Relaxed structures: V5Cu

Superlattices of V5Cu and Ta5Cu were built with (110) interfaces. Each has n planes of V and then n of Ta, and n was varied. Each stands free: its atoms and lattice relaxed, so the two kinds of layer share one in-plane lattice. The two pure crystals are given unstrained, in the same structure.

Ta5V5Cu2 (Pmmm), 1 + 1 superlattice, relaxed in PBEsol:
{"group": "Pmmm", "cell": {"a": 4.4, "b": 4.506, "c": 9.003}, "sites": [["Cu", "1d", 0.5, 0, 0.5], ["Cu", "1g", 0, 0.5, 0.5], ["Ta", "1a", 0, 0, 0], ["Ta", "2q", 0, 0, 0.3419], ["Ta", "2r", 0, 0.5, 0.174], ["V", "1f", 0.5, 0.5, 0], ["V", "2s", 0.5, 0, 0.174], ["V", "2t", 0.5, 0.5, 0.3359]]}

Ta5V5Cu2 (Pmmm), 1 + 1 superlattice, relaxed in HSE06:
{"group": "Pmmm", "cell": {"a": 4.391, "b": 4.551, "c": 9.118}, "sites": [["Cu", "1d", 0.5, 0, 0.5], ["Cu", "1g", 0, 0.5, 0.5], ["Ta", "1a", 0, 0, 0], ["Ta", "2q", 0, 0, 0.3393], ["Ta", "2r", 0, 0.5, 0.1721], ["V", "1f", 0.5, 0.5, 0], ["V", "2s", 0.5, 0, 0.1744], ["V", "2t", 0.5, 0.5, 0.3311]]}

Ta5V5Cu2 (Pmma), 2 + 2 superlattice, relaxed in PBEsol:
{"group": "Pmma", "cell": {"a": 4.499, "b": 9.036, "c": 8.754}, "sites": [["Cu", "2f", 0.25, 0.5, 0.3891], ["Cu", "2f", 0.25, 0.5, 0.8558], ["Ta", "2e", 0.25, 0, 0.139], ["Ta", "4k", 0.25, 0.1739, 0.8624], ["Ta", "4k", 0.25, 0.3452, 0.1315], ["V", "2e", 0.25, 0, 0.6076], ["V", "4k", 0.25, 0.1737, 0.3903], ["V", "4k", 0.25, 0.3325, 0.6137]]}

Ta5V5Cu2 (Pmma), 2 + 2 superlattice, relaxed in HSE06:
{"group": "Pmma", "cell": {"a": 4.548, "b": 9.31, "c": 8.601}, "sites": [["Cu", "2f", 0.25, 0.5, 0.3819], ["Cu", "2f", 0.25, 0.5, 0.8449], ["Ta", "2e", 0.25, 0, 0.1427], ["Ta", "4k", 0.25, 0.1727, 0.858], ["Ta", "4k", 0.25, 0.344, 0.126], ["V", "2e", 0.25, 0, 0.6058], ["V", "4k", 0.25, 0.1728, 0.3915], ["V", "4k", 0.25, 0.3272, 0.6061]]}
